Relaxed structures: TiV2

The outermost plane of Ti on both faces of a (110) film of TiV2 was replaced by Sc, Zr or Hf. The film has 12 atoms in its cell. They relaxed, at the in-plane lattice that an earlier step gave it.

A (110) film of TiV2, about 9 Å thick, relaxed in PBEsol:
12
Lattice="5.0853 -0.0001 0 -1.8143 3.8938 0 0 0 19.4436" pbc="T T F"
Ti -0.907 1.947 6.547
V 1.524 0.71 6.659
V 1.747 3.183 6.659
Ti 0 0 8.643
V 2.689 1.253 8.616
V 0.582 2.641 8.616
V 1.489 0.694 10.828
Ti -0.907 1.947 10.801
V 1.782 3.2 10.828
V 2.654 1.237 12.784
V 0.617 2.657 12.784
Ti 0 0 12.897

A (110) film of TiV2, about 9 Å thick, with Sc for the outermost Ti, relaxed in PBEsol:
12
Lattice="5.0853 -0.0001 0 -1.8143 3.8938 0 0 0 19.3502" pbc="T T F"
Sc -0.907 1.947 6.059
V 1.562 0.728 6.654
V 1.709 3.166 6.654
Ti 0 0 8.602
V 2.707 1.261 8.572
V 0.564 2.633 8.572
Ti -0.907 1.947 10.748
V 1.472 0.686 10.779
V 1.799 3.208 10.779
V 2.616 1.219 12.696
V 0.655 2.675 12.696
Sc 0 0 13.291

A (110) film of TiV2, about 9 Å thick, with Zr for the outermost Ti, relaxed in PBEsol:
12
Lattice="5.0853 -0.0001 0 -1.8143 3.8938 0 0 0 19.3502" pbc="T T F"
Zr -0.907 1.947 6.184
V 1.519 0.708 6.61
V 1.752 3.186 6.61
Ti 0 0 8.603
V 2.687 1.252 8.57
V 0.584 2.642 8.57
Ti -0.907 1.947 10.747
V 1.491 0.695 10.78
V 1.78 3.199 10.78
V 2.66 1.239 12.74
V 0.611 2.654 12.74
Zr 0 0 13.166

A (110) film of TiV2, about 9 Å thick, with Hf for the outermost Ti, relaxed in PBEsol:
12
Lattice="5.0853 -0.0001 0 -1.8143 3.8938 0 0 0 19.3502" pbc="T T F"
Hf -0.907 1.947 6.266
V 1.535 0.715 6.598
V 1.736 3.178 6.598
Ti 0 0 8.588
V 2.687 1.252 8.577
V 0.584 2.642 8.577
V 1.491 0.695 10.773
Ti -0.907 1.947 10.762
V 1.78 3.199 10.773
V 2.643 1.232 12.753
V 0.628 2.662 12.753
Hf 0 0 13.084
